Relaxed structures: MnNi3

Biaxial strain was applied to MnNi3 in the (111) plane. Positive strain is tensile. The atoms and the rest of the lattice relaxed, so that the only stress is the imposed one.

MnNi3 (Pm-3m), -0.5% biaxial strain in the (111) plane, spin-polarized, relaxed in PBEsol (VASP):
{"group": "R-3m", "cell": {"a": 4.931, "c": 6.086}, "sites": [["Mn", "3a", 0, 0, 0], ["Ni", "9e", 0, 0.5, 0]]}

MnNi3 (Pm-3m), +0.5% biaxial strain in the (111) plane, spin-polarized, relaxed in PBEsol (VASP):
{"group": "R-3m", "cell": {"a": 4.981, "c": 6.054}, "sites": [["Mn", "3a", 0, 0, 0], ["Ni", "9e", 0, 0.5, 0]]}

MnNi3 (Pm-3m), +1% biaxial strain in the (111) plane, spin-polarized, relaxed in PBEsol (VASP):
{"group": "R-3m", "cell": {"a": 5.006, "c": 6.039}, "sites": [["Mn", "3a", 0, 0, 0], ["Ni", "9e", 0, 0.5, 0]]}

MnNi3 (Pm-3m), +1% biaxial strain in the (111) plane, other dimensions held, spin-polarized, relaxed in PBEsol (VASP):
{"group": "R-3m", "cell": {"a": 5.006, "c": 6.07}, "sites": [["Mn", "3a", 0, 0, 0], ["Ni", "9e", 0, 0.5, 0]]}
